Computed properties of SnHfGe2Si2N8 (Pm)

This crystal was modelled from SnGe3Si2N8 (Pm; itself made from Si3N4 by substitution) by replacing 33.3% of the Ge by Hf in an ordered pattern.

Method
We optimised the atoms and lattice with plane-wave PBE in VASP, keeping the symmetry. We then ran the hybrid PBE0@PBE (GPAW) and r2SCAN (VASP) on the result. For comparison we relaxed it with the machine-learned potential PET-OMAD-S.

Computing times, on virtual CPUs of a shared server
Method | k-points | One run
PBE (VASP) | 4×9×4 | not given
r2SCAN (VASP) | 4×9×4 | not given
PBE0@PBE (GPAW) | 2×5×2 | 3.2 min on 4 CPUs
PET-OMAD-S | n/a | under 1 s on 1 CPU
One run is the wall time to compute the 14-atom cell from scratch, at fixed geometry with those k-points, plus any analysis of its bands, orbitals and charges, which differs between methods.

In PBE, the valence edge lies off the points of symmetry and was only roughly located, which at times puts the hole mass 10% or more off.

Structure
The crystal is monoclinic (Pm). Its primitive cell in POSCAR format:
SnHfGe2Si2N8
1.0
4.3363 0 -7.105
0 3.151 0
4.0271 0 7.0603
N Si Hf Ge Sn
8 2 1 2 1
Direct
0.3404 0 0.6898
0.6954 0.5 0.3409
0.9841 0 0.67
0.2728 0.5 0.9397
0.675 0.5 0.7046
0.3457 0 0.3231
0.9992 0.5 0.2801
0.6897 0 0.0417
0.2258 0 0.8223
0.7644 0.5 0.1713
0.4168 0.5 0.2298
0.8387 0.5 0.5998
0.5954 0 0.7764
0.1567 0 0.4104

Hf has 4 N at 1.96 to 2.07 Å; Si has 4 N at 1.71 to 1.83 Å; Sn has 4 N at 1.99 to 2.03 Å.

Properties
Band gap (eV): PBE gives 1.76, PBE0@PBE gives 3.75, r2SCAN gives 2.21
Formation energy (eV/atom): PBE gives −0.465, PET-OMAD-S gives −0.605
Volume per atom (Å³): PBE gives 13.33, PET-OMAD-S gives 12.97
Bulk modulus (GPa): PET-OMAD-S gives 142
Harmonic-mean electron mass (m_e): PBE gives 0.311
Harmonic-mean hole mass (m_e): PBE gives 1.31

In PBE the gap is indirect; the valence edge is mainly N p.

Stability
At 0 K, PET-OMAD-S finds no imaginary vibration in a supercell of 56 atoms.